Relaxed structures: MnSe

In MnSe, every Se atom was replaced by S or Te. Each began in the structure of MnSe, and the atoms and the lattice relaxed within its symmetry.

MnSe (R-3m), spin-polarized, relaxed in r2SCAN+rVV10 (VASP):
{"group": "R-3m", "cell": {"a": 3.819, "c": 9.332}, "sites": [["Mn", "3a", 0, 0, 0], ["Se", "3b", 0, 0, 0.5]]}

MnTe (R-3m), spin-polarized, relaxed in PBEsol (VASP):
{"group": "R-3m", "cell": {"a": 3.986, "c": 9.89}, "sites": [["Mn", "3a", 0, 0, 0], ["Te", "3b", 0, 0, 0.5]]}

MnTe (R-3m), spin-polarized, relaxed in r2SCAN+rVV10 (VASP):
{"group": "R-3m", "cell": {"a": 4.093, "c": 10.062}, "sites": [["Mn", "3a", 0, 0, 0], ["Te", "3b", 0, 0, 0.5]]}

MnS (R-3m), held on the lattice of MnSe, spin-polarized, relaxed in PBEsol (VASP):
{"group": "R-3m", "cell": {"a": 3.752, "c": 9.15}, "sites": [["Mn", "3a", 0, 0, 0], ["S", "3b", 0, 0, 0.5]]}

MnS (R-3m), held on the lattice of MnSe, spin-polarized, relaxed in r2SCAN+rVV10 (VASP):
{"group": "R-3m", "cell": {"a": 3.819, "c": 9.332}, "sites": [["Mn", "3a", 0, 0, 0], ["S", "3b", 0, 0, 0.5]]}
